Orthorhombic Ti3TaNb2Mn3Ru3 from first principles

Ti3TaNb2Mn3Ru3 was modelled from TiNbMnRu (P4mm) by replacing 33.3% of the Nb by Ta in an ordered pattern.

Method
Structure relaxed by r2SCAN in our DFT code. Relaxed separately: the hybrid HSE06 (our DFT code) and PBEsol (our DFT code).

Computing times, on virtual CPUs of a shared AMD EPYC server
Method | k-points | One run
r2SCAN (our DFT code) | 7×5×7 | 1.9 min on 1 CPU
PBEsol (our DFT code) | 7×5×7 | 76 s on 1 CPU
r2SCAN+rVV10 (VASP) | 7×5×7 | not given
HSE06 (our DFT code) | 7×5×7 | 1.7 min on 8 CPUs
One run is the wall time to compute the 12-atom cell from scratch, at fixed geometry with those k-points, plus any analysis of its bands, orbitals and charges, which differs between methods.

The properties listed below are for a state with no moment on Mn. The formation energy's elemental references include antiferromagnetic fcc Mn. HSE06 tends to make a metal's bands too wide and its moments too large, so a GGA is often nearer to measurement. The density of states is a broadened average over interpolated bands, and can be 20% or more from the value at the Fermi level itself.

Structure
data_Ti3TaNb2Mn3Ru3
_symmetry_space_group_name_H-M 'Cmm2'
_symmetry_Int_Tables_number 35
_cell_length_a 4.328
_cell_length_b 12.99
_cell_length_c 6.125
_cell_angle_alpha 90
_cell_angle_beta 90
_cell_angle_gamma 90
loop_
_atom_site_label
_atom_site_fract_x
_atom_site_fract_y
_atom_site_fract_z
Ti1 0 0 0.0008
Ti2 0 0.3332 0.9995
Mn1 0 0.5 0.2409
Mn2 0 0.1666 0.2407
Ta1 0 0 0.4825
Nb1 0 0.3336 0.4803
Ru1 0 0.5 0.7468
Ru2 0 0.1665 0.7468

Stability
At 0 K, r2SCAN finds no imaginary vibration at the zone centre.

Properties
Formation energy (eV/atom): r2SCAN gives −0.403, HSE06 gives −0.226, PBEsol gives −0.438
Volume per atom (Å³): r2SCAN gives 14.35, HSE06 gives 14.24, PBEsol gives 14.04
Bulk modulus (GPa): PBEsol gives 236
Density of states within 0.4 eV of E_F (states/eV per atom): r2SCAN gives 0.29, HSE06 gives 0.20, PBEsol gives 0.37
Shear modulus (GPa): PBEsol gives 104
Debye temperature from elasticity (K): PBEsol gives 452

It has no band gap in r2SCAN. It has none in HSE06 either.